Computed properties of TiNb2AlC3 (R3m)

The starting structure is that of Nb4C3 (R-3m), with 1/4 of the Nb replaced by Ti and 1/4 of the Nb replaced by Al in one ordered arrangement.

Method
Our DFT code relaxed the cell in r2SCAN, with our DFT code's soft PAW datasets, plane waves to 500 eV, Gaussian smearing of 0.1 eV. A copy was also relaxed with PBEsol (our DFT code) and the machine-learned potential SevenNet-l3i5.

Computing times, on virtual CPUs of a shared AMD EPYC server
Method | k-points | One run
r2SCAN (our DFT code) | 14×14×14 | 2 min on 1 CPU
r2SCAN (VASP) | 14×14×14 | not given
PBEsol (our DFT code) | 14×14×14 | 1.8 min on 1 CPU
r2SCAN+SOC (our DFT code) | 14×14×14 | 3 min on 2 CPUs
HISS (our DFT code) | 11×11×11 | 66 s on 12 CPUs
HSE06 (our DFT code) | 11×11×11 | 67 s on 12 CPUs
SevenNet-l3i5 | n/a | under 1 s on 1 CPU
One run is the wall time to compute the 7-atom cell from scratch, at fixed geometry with those k-points, plus any analysis of its bands, orbitals and charges, which differs between methods.

The formation energy's elemental references include diamond-cubic C. The density of states is a broadened average over interpolated bands, and can be 20% or more from the value at the Fermi level itself. A review of the runs doubts the density of states, as the average over energy may be far from the value at the Fermi level itself, and can even change the other way.

Structure
The crystal is trigonal (R3m). Its primitive cell in extended XYZ format, in Å:
7
Lattice="1.5661 2.7126 0 -1.5661 2.7126 0 0 -1.8084 9.8017" pbc="T T T"
C 0 0 7.279
C 0 0 0.111
C 0 3.617 2.579
Al 0 1.808 1.237
Ti 0 0 3.492
Nb 0 1.808 8.597
Nb 0 3.617 6.11

Properties
Method | Formation energy (eV/atom) | Volume per atom (Å³) | Density of states at E_F (states/eV per atom) | Highest phonon at Γ (cm⁻¹)
r2SCAN | −0.443 | 11.90 | 0.63 | n/a
PBEsol | −0.366 | 11.67 | 0.62 | 685
SevenNet-l3i5 | −0.363 | 11.81 | n/a | 828

It has no band gap in r2SCAN, and the states at the Fermi level are mainly Nb d and Ti d. It has none in HISS or HSE06 either.

Stability
At 0 K, PBEsol finds it unstable against strain.